Relaxed structures: BaSr2Co3O6

In BaSr2Co3O6, every Co atom was replaced by Zn or Sn. Each began in the structure of BaSr2Co3O6, and the atoms and the lattice relaxed within its symmetry.

BaSr2Co3O6 (C2), spin-polarized, relaxed in LDA (GPAW):
{"group": "C2", "cell": {"a": 9.608, "b": 5.492, "c": 6.512, "beta": 90.88}, "sites": [["Ba", "2a", 0, 0.3409, 0], ["Co", "2b", 0, 0.3907, 0.5], ["Co", "4c", 0.1907, 0.8076, 0.1667], ["O", "4c", 0.06, 0.6405, 0.3107], ["O", "4c", 0.1589, 0.2675, 0.6231], ["O", "4c", 0.2383, 0.0936, 0.0396], ["Sr", "4c", 0.1729, 0.825, 0.659]]}

BaSr2Co3O6 (C2), spin-polarized, relaxed in revPBE (our DFT code):
{"group": "C2", "cell": {"a": 9.925, "b": 5.749, "c": 6.722, "beta": 90.37}, "sites": [["Ba", "2a", 0, 0.3481, 0], ["Co", "2b", 0, 0.3932, 0.5], ["Co", "4c", 0.1901, 0.8095, 0.1658], ["O", "4c", 0.0592, 0.6452, 0.3079], ["O", "4c", 0.154, 0.2547, 0.6184], ["O", "4c", 0.2286, 0.0944, 0.0444], ["Sr", "4c", 0.1738, 0.8255, 0.6583]]}

BaSr2Zn3O6 (C2), relaxed in revPBE (our DFT code):
{"group": "C2", "cell": {"a": 10.206, "b": 5.796, "c": 6.752, "beta": 90.63}, "sites": [["Ba", "2a", 0, 0.3488, 0], ["O", "4c", 0.0548, 0.6528, 0.2949], ["O", "4c", 0.1529, 0.2473, 0.6145], ["O", "4c", 0.2216, 0.1134, 0.0702], ["Sr", "4c", 0.17, 0.8184, 0.645], ["Zn", "2b", 0, 0.4011, 0.5], ["Zn", "4c", 0.2057, 0.7933, 0.1622]]}

BaSr2Sn3O6 (C2), relaxed in LDA (GPAW):
{"group": "C2", "cell": {"a": 9.746, "b": 5.717, "c": 7.193, "beta": 91.53}, "sites": [["Ba", "2b", 0, 0.6458, 0.5], ["O", "4c", 0.0823, 0.4614, 0.1719], ["O", "4c", 0.1921, 0.6555, 0.8441], ["O", "4c", 0.2312, 0.3478, 0.545], ["Sn", "2a", 0, 0.7094, 0], ["Sn", "4c", 0.1508, 0.1468, 0.3376], ["Sr", "4c", 0.1682, 0.2109, 0.8582]]}

BaSr2Sn3O6 (C2), relaxed in revPBE (our DFT code):
{"group": "C2", "cell": {"a": 10.433, "b": 6.103, "c": 7.382, "beta": 90.13}, "sites": [["Ba", "2b", 0, 0.6377, 0.5], ["O", "4c", 0.0586, 0.4511, 0.1791], ["O", "4c", 0.2045, 0.6515, 0.8593], ["O", "4c", 0.2289, 0.3458, 0.5458], ["Sn", "2a", 0, 0.6979, 0], ["Sn", "4c", 0.1561, 0.1421, 0.3445], ["Sr", "4c", 0.16, 0.2417, 0.8649]]}

BaSr2Sn3O6 (C2), held on the lattice of BaSr2Co3O6, relaxed in LDA (GPAW):
{"group": "C2", "cell": {"a": 9.611, "b": 5.492, "c": 6.511, "beta": 90.89}, "sites": [["Ba", "2a", 0, 0.3488, 0], ["O", "4c", 0.0738, 0.5563, 0.33], ["O", "4c", 0.1909, 0.3255, 0.6509], ["O", "4c", 0.2366, 0.6316, 0.9719], ["Sn", "2b", 0, 0.2775, 0.5], ["Sn", "4c", 0.1414, 0.8598, 0.1637], ["Sr", "4c", 0.1697, 0.8137, 0.6539]]}

BaSr2Sn3O6 (C2), held on the lattice of BaSr2Co3O6, relaxed in revPBE (our DFT code):
{"group": "C2", "cell": {"a": 9.923, "b": 5.749, "c": 6.724, "beta": 90.39}, "sites": [["Ba", "2b", 0, 0.348, 0.5], ["O", "4c", 0.0681, 0.5552, 0.8228], ["O", "4c", 0.1935, 0.32, 0.148], ["O", "4c", 0.2348, 0.6445, 0.4592], ["Sn", "2a", 0, 0.285, 0], ["Sn", "4c", 0.1456, 0.8589, 0.6608], ["Sr", "4c", 0.1636, 0.8048, 0.1465]]}
